Relaxed structures: AlP

In strained AlP, one P atom in 27 was replaced by Si, Ge or As. All runs used one cell of 54 atoms, in which the atoms and the lattice normal to the strained plane relaxed.

AlP (I-4m2), under -0.8% of biaxial strain in the (001) plane, relaxed in PBE (GPAW):
{"group": "I-4m2", "cell": {"a": 3.866, "c": 5.556}, "sites": [["Al", "2a", 0, 0, 0], ["P", "2c", 0, 0.5, 0.25]]}

Si substituting for P in AlP (I-4m2), under -0.8% of biaxial strain in the (001) plane, 1 in 27, spin-polarized, relaxed in PBE (GPAW):
{"group": "I-4m2", "cell": {"a": 11.598, "c": 16.762}, "sites": [["Al", "2a", 0, 0, 0], ["Al", "4e", 0, 0, 0.3335], ["Al", "8g", 0.1666, 0.1666, 0.5], ["Al", "8i", 0, 0.3321, 0.6632], ["Al", "8i", 0, 0.3328, 0.0009], ["Al", "8i", 0, 0.3332, 0.3332], ["Al", "16j", 0.1664, 0.1671, 0.8331], ["P", "4f", 0, 0.5, 0.0837], ["P", "8h", 0.1668, 0.3332, 0.25], ["P", "8i", 0, 0.166, 0.0839], ["P", "8i", 0, 0.1666, 0.4166], ["P", "8i", 0, 0.1669, 0.7496], ["P", "16j", 0.167, 0.3321, 0.9179], ["Si", "2d", 0, 0.5, 0.75]]}

Ge substituting for P in AlP (I-4m2), under -0.8% of biaxial strain in the (001) plane, 1 in 27, spin-polarized, relaxed in PBE (GPAW):
{"group": "I-4m2", "cell": {"a": 11.598, "c": 16.779}, "sites": [["Al", "2a", 0, 0, 0], ["Al", "4e", 0, 0, 0.3335], ["Al", "8g", 0.1666, 0.1666, 0.5], ["Al", "8i", 0, 0.3306, 0.6622], ["Al", "8i", 0, 0.3328, 0.0011], ["Al", "8i", 0, 0.3332, 0.3332], ["Al", "16j", 0.1665, 0.1671, 0.833], ["Ge", "2d", 0, 0.5, 0.75], ["P", "4f", 0, 0.5, 0.0838], ["P", "8h", 0.1668, 0.3332, 0.25], ["P", "8i", 0, 0.166, 0.084], ["P", "8i", 0, 0.1666, 0.4166], ["P", "8i", 0, 0.1668, 0.7496], ["P", "16j", 0.167, 0.3317, 0.9182]]}

As substituting for P in AlP (I-4m2), under -0.8% of biaxial strain in the (001) plane, 1 in 27, relaxed in PBE (GPAW):
{"group": "I-4m2", "cell": {"a": 11.598, "c": 16.713}, "sites": [["Al", "2a", 0, 0, 0], ["Al", "4e", 0, 0, 0.3333], ["Al", "8g", 0.1667, 0.1667, 0.5], ["Al", "8i", 0, 0.3292, 0.6646], ["Al", "8i", 0, 0.3332, 0.3334], ["Al", "8i", 0, 0.3334, 0.0002], ["Al", "16j", 0.1666, 0.1668, 0.1667], ["As", "2d", 0, 0.5, 0.75], ["P", "4f", 0, 0.5, 0.0834], ["P", "8h", 0.1666, 0.3334, 0.25], ["P", "8i", 0, 0.1657, 0.7501], ["P", "8i", 0, 0.1666, 0.4167], ["P", "8i", 0, 0.1666, 0.0834], ["P", "16j", 0.167, 0.3327, 0.9172]]}
